Orthorhombic TbPrFe2Si4 from first principles

The starting structure is that of TbPtGe2 (Immm), with the Tb on one of its sites replaced by Pr, Pt replaced by Fe, and Ge replaced by Si.

VASP relaxed the atoms and the lattice in PBE, with PBE PAW potentials (Si, Fe_pv, Pr_3, Tb_3), a 520 eV cutoff, Gaussian smearing of 0.1 eV and 7×7×7 k-points along the computed cell's own vectors. The spins are collinear and spin–orbit coupling is left out, so no moment has an orbital part. An atom's moment is the part within a sphere round it, so the atoms' moments needn't add up to the cell's. In a test, such moments on V to Ni lay typically 0.2 to 0.4 μB from measured ordered moments. In a test, a search of spin orders like the one below ended with antiparallel spins for three in four known antiferromagnets, and with parallel ones for seven in eight ferromagnets.

Computing times, on virtual CPUs of a shared server
Method | k-points | Work | Runs | Total CPU time
PBE (VASP) | 7×7×7 | 1 cell of 16 atoms, relaxed | 5 | 5.3 h
A total includes any relaxation, mostly from another method's geometry, and further runs for band edges, spin states, other properties or references, whose cells and meshes can differ.

A machine-learned potential finds that the relaxed structure, once disturbed, distorts and gains about 32 meV per atom or more. The 4f electrons of Pr are frozen in the core, as in Pr³⁺, so no computed moment includes theirs. By Hund's rules the free ion has 3.2 μB, from spin and orbit together, and a crystal's field can lower that. The 4f electrons of Tb are frozen in the core, as in Tb³⁺, so no computed moment includes theirs. By Hund's rules the free ion has 9 μB, from spin and orbit together, and a crystal's field can lower that. The PBE formation energy is against the pure elements, each relaxed by the same method, and has no fitted corrections. In a test on known compounds, such values lay typically 0.05 eV per atom from measured enthalpies, and over 0.18 in one case of ten. It doesn't show whether the crystal is stable against other compounds.

Net spin moment of the 16-atom cell, without the 4f electrons of Pr and Tb: PBE gives 2.60 μB
Formation energy: PBE gives −0.473 eV/atom
Volume: PBE gives 17.34 Å³ per atom

In PBE the state given has parallel spins, and no gap or one of under 0.1 eV. Its spins started with sizes of 3 μB on Fe. The crystal was first relaxed from a start with parallel spins, and two other patterns of signs were then tried at that geometry. The first state is the one given. The nearest other had antiparallel spins that cancel, and lay 2 meV per atom of Fe above it. So small a difference leaves the true order open. The relaxation kept the symmetry of the atoms and their starting spins. Any distortions of under 0.02 Å were then averaged out.

The crystal is orthorhombic (Immm). Its 16-atom cell in JSON:
{"lattice_angstrom": [[-4.0969, 0.0, 0.0], [0.0, 8.6381, 0.0], [2.0485, -4.3191, -7.8401]], "species": ["Si", "Si", "Si", "Si", "Si", "Si", "Si", "Si", "Fe", "Fe", "Fe", "Fe", "Pr", "Pr", "Tb", "Tb"], "fractional": [[0.311, 0.654, 0.6219], [0.689, 0.346, 0.3781], [0.689, 0.0321, 0.3781], [0.311, 0.9679, 0.6219], [0.9247, 0.4247, 0.8494], [0.0849, 0.0849, 0.1699], [0.9151, 0.9151, 0.8301], [0.0753, 0.5753, 0.1506], [0.1417, 0.8949, 0.2835], [0.8583, 0.1051, 0.7165], [0.8583, 0.6114, 0.7165], [0.1417, 0.3886, 0.2835], [0.2906, 0.2906, 0.5813], [0.7094, 0.7094, 0.4187], [0.5, 0.2556, 0.0], [0.5, 0.7444, 0.0]]}

Spin moments in μB, without the 4f electrons of Pr and Tb, in the same order of atoms:
PBE: −0.02 −0.02 −0.02 −0.02 −0.01 −0.01 −0.01 −0.01 0.71 0.71 0.71 0.71 −0.02 −0.02 −0.02 −0.02